RbCo2F5 (Imma)

The starting structure is that of CsPd2F5 (Imma), with Pd replaced by Co, and Cs replaced by Rb.

Method
VASP relaxed the atoms and the lattice in PBE+U, with PBE PAW potentials (F, Co, Rb_sv), a 520 eV cutoff, Gaussian smearing of 0.05 eV, U = 3.32 eV on Co d and 5×5×5 k-points along the computed cell's own vectors. r2SCAN was run once at that geometry, with no U, from the same starting spins. The spins are collinear and spin–orbit coupling is left out, so no moment has an orbital part. An atom's moment is the part within a sphere round it, so the atoms' moments needn't add up to the cell's. In a test, such moments on V to Ni lay typically 0.2 to 0.4 μB from measured ordered moments. In a test, a search of spin orders like the one below ended with antiparallel spins for three in four known antiferromagnets, and with parallel ones for seven in eight ferromagnets.

Computing times, on virtual CPUs of a shared server
Method | k-points | Work | Runs | Total CPU time
PBE+U (VASP) | 5×5×5 | 1 cell of 16 atoms, relaxed | 8 | 41 h
r2SCAN (VASP) | 5×5×5 | 1 cell of 16 atoms, fixed geometry | 1 | 19 h
A total includes any relaxation, mostly from another method's geometry, and further runs for band edges, spin states, other properties or references, whose cells and meshes can differ.

The PBE+U formation energy is against the pure elements, each relaxed by the same method but with no U on Co. It includes the fitted corrections of Wang et al. (2021) that the Materials Project uses: −0.462 eV for each F and −1.638 eV for each Co. In a test on known compounds, such values lay typically 0.05 eV per atom from measured enthalpies, and over 0.18 in one case of ten. It doesn't show whether the crystal is stable against other compounds.

Structure
The crystal is orthorhombic (Imma). Its 16-atom cell in fractional coordinates:
a, b, c = 7.259, 7.259, 7.259 Å; α, β, γ = 128.4°, 117.56°, 85.19°
F 0.4493 0.1373 0.8298
F 0.5507 0.3805 0.688
F 0.1925 0.8627 0.812
F 0.8075 0.6195 0.6702
F 0.5507 0.8627 0.1702
F 0.4493 0.6195 0.312
F 0.8254 0.5754 0.25
F 0.1746 0.4246 0.75
F 0.1925 0.3805 0.3298
F 0.8075 0.1373 0.188
Co 0.5 0.5 0.5
Co 0.5 0 0
Co 0.5 0.5 0
Co 0 0.5 0.5
Rb 0.8577 0.1077 0.75
Rb 0.1423 0.8923 0.25

Spin moments in μB, in the same order of atoms:
PBE+U: 0.03 0.03 0.03 0.03 0.03 0.03 −0.05 −0.05 0.03 0.03 2.73 2.73 −2.79 −2.79 0.00 0.00
r2SCAN: 0.03 0.03 0.03 0.03 0.03 0.03 −0.07 −0.07 0.03 0.03 2.70 2.70 −2.75 −2.75 0.00 0.00

Results
Property | Method and value
Net spin moment of the 16-atom cell | PBE+U gives 0.00 μB, r2SCAN gives 0.00 μB
Formation energy | PBE+U gives −2.477 eV/atom
Volume | PBE+U gives 15.88 Å³ per atom

In PBE+U the state given has antiparallel spins that cancel, and a gap at the computed k-points. Its spins started with sizes of 4 μB on Co. The crystal was first relaxed from a start with parallel spins, and two other patterns of signs were then tried at that geometry. The lower lay 19 meV per atom of Co below the first state, so it was relaxed in its turn and is the one given. The first had parallel spins, with a net moment of 12.00 μB for this cell. An order that wasn't tried may lie lower. The relaxation kept the symmetry of the atoms and their starting spins. Any distortions of under 0.02 Å were then averaged out.